Relaxed structures: BaCoOSe

Biaxial strain was applied to BaCoOSe in the (001) plane. Positive strain is tensile. Indices refer to the conventional cell of the ordered crystal (Cmcm). The atoms and the rest of the lattice relaxed, so that the only stress is the imposed one.

BaCoOSe (Cmcm), -1.2% biaxial strain in the (001) plane, spin-polarized, relaxed in PBEsol (VASP):
{"group": "Cmcm", "cell": {"a": 3.991, "b": 12.648, "c": 6.121}, "sites": [["Ba", "4c", 0, 0.3903, 0.75], ["Co", "4c", 0, 0.0876, 0.75], ["O", "4a", 0, 0, 0], ["Se", "4c", 0, 0.3112, 0.25]]}

BaCoOSe (Cmcm), +1.2% biaxial strain in the (001) plane, spin-polarized, relaxed in PBEsol (VASP):
{"group": "Cmcm", "cell": {"a": 4.088, "b": 12.956, "c": 6.078}, "sites": [["Ba", "4c", 0, 0.3904, 0.75], ["Co", "4c", 0, 0.0865, 0.75], ["O", "4a", 0, 0, 0], ["Se", "4c", 0, 0.3136, 0.25]]}

BaCoOSe (Cmcm), +2.4% biaxial strain in the (001) plane, spin-polarized, relaxed in PBEsol (VASP):
{"group": "Cmcm", "cell": {"a": 4.137, "b": 13.109, "c": 6.06}, "sites": [["Ba", "4c", 0, 0.3908, 0.75], ["Co", "4c", 0, 0.0858, 0.75], ["O", "4a", 0, 0, 0], ["Se", "4c", 0, 0.315, 0.25]]}

BaCoOSe (Cmcm), +2.4% biaxial strain in the (001) plane, other dimensions held, spin-polarized, relaxed in PBEsol (VASP):
{"group": "Cmcm", "cell": {"a": 4.137, "b": 13.109, "c": 6.098}, "sites": [["Ba", "4c", 0, 0.3901, 0.75], ["Co", "4c", 0, 0.085, 0.75], ["O", "4a", 0, 0, 0], ["Se", "4c", 0, 0.3158, 0.25]]}
